GaSb4P2As3 (R3m)

This crystal was modelled from GaAl4P2As3 (R3m; itself made from AlAs by substitution) by replacing Al by Sb.

Method
Structure relaxed by r2SCAN in the program VASP. Relaxed separately: PBEsol (VASP) and the machine-learned potential PET-OMat-S.

Computing times, on virtual CPUs of a shared Intel Xeon server
Method | k-points | One run
r2SCAN (VASP) | 9×9×9 | 2 min on 12 CPUs
PBEsol (VASP) | 9×9×9 | 2.6 min on 4 CPUs
SCAN (VASP) | 9×9×9 | 18 min on 6 CPUs
SCAN+rVV10 (VASP) | 9×9×9 | 4.4 min on 6 CPUs
HSE06 (VASP) | 8×8×8 | 3.1 h on 16 CPUs
PET-OMat-S | n/a | under 1 s on 1 CPU
One run is the wall time to compute the 10-atom cell from scratch, at fixed geometry with those k-points, plus any analysis of its bands, orbitals and charges, which differs between methods. HSE06 (VASP) takes its exact exchange from every second k-point along each axis.

An atom moved by 0.9 Å as the cell relaxed, so its bonds may not be those that it was built with. The cell's proportions changed by 57% as it relaxed. A machine-learned potential finds that this structure, once disturbed, distorts and gains at least 83 meV per atom. The formation energy's elemental references include orthorhombic P. The density of states is a broadened average over interpolated bands, and can be 20% or more from the value at the Fermi level itself.

Structure
The crystal is trigonal (R3m). Its primitive cell in extended XYZ format, in Å:
10
Lattice="-1.9189 0 3.3236 -3.8378 0 0 1.9189 -26.106 -1.1079" pbc="T T T"
Sb -1.919 -4.353 1.108
Sb -3.838 -9.955 2.216
Sb 0 -15.804 0
Sb -1.919 -21.637 1.108
P 0 -2.982 0
P -1.919 -8.569 1.108
Ga 0 -0.491 0
As -3.838 -14.306 2.216
As 0 -20.139 0
As -1.919 -25.767 1.108

Stability
At 0 K, PET-OMat-S finds a vibration that is very soft or unstable. In r2SCAN it is unstable against its elements.

Properties
Property | Method and value
Formation energy (eV/atom) | r2SCAN gives 0.060, PBEsol gives 0.146, PET-OMat-S gives 0.078
Volume per atom (Å³) | r2SCAN gives 33.30, PBEsol gives 30.59, PET-OMat-S gives 33.24
Density of states at E_F (states/eV per atom) | r2SCAN gives 0.12, PBEsol gives 0.21

It has no band gap in r2SCAN. It has none in HSE06 either.